Relaxed structures: AlN

Biaxial strain was applied to AlN in the (111) plane. Positive strain is tensile. The atoms and the rest of the lattice relaxed, so that the only stress is the imposed one.

AlN (Fm-3m), -1.6% biaxial strain in the (111) plane, relaxed in r2SCAN (VASP):
{"group": "R-3m", "cell": {"a": 2.807, "c": 7.003}, "sites": [["Al", "3a", 0, 0, 0], ["N", "3b", 0, 0, 0.5]]}

AlN (Fm-3m), -0.8% biaxial strain in the (111) plane, relaxed in r2SCAN (VASP):
{"group": "R-3m", "cell": {"a": 2.829, "c": 6.995}, "sites": [["Al", "3a", 0, 0, 0], ["N", "3b", 0, 0, 0.5]]}

AlN (Fm-3m), +0.8% biaxial strain in the (111) plane, relaxed in r2SCAN (VASP):
{"group": "R-3m", "cell": {"a": 2.875, "c": 6.979}, "sites": [["Al", "3a", 0, 0, 0], ["N", "3b", 0, 0, 0.5]]}

AlN (Fm-3m), +1.6% biaxial strain in the (111) plane, relaxed in r2SCAN (VASP):
{"group": "R-3m", "cell": {"a": 2.898, "c": 6.971}, "sites": [["Al", "3a", 0, 0, 0], ["N", "3b", 0, 0, 0.5]]}

AlN (Fm-3m), +1.6% biaxial strain in the (111) plane, other dimensions held, relaxed in r2SCAN (VASP):
{"group": "R-3m", "cell": {"a": 2.898, "c": 6.987}, "sites": [["Al", "3a", 0, 0, 0], ["N", "3b", 0, 0, 0.5]]}
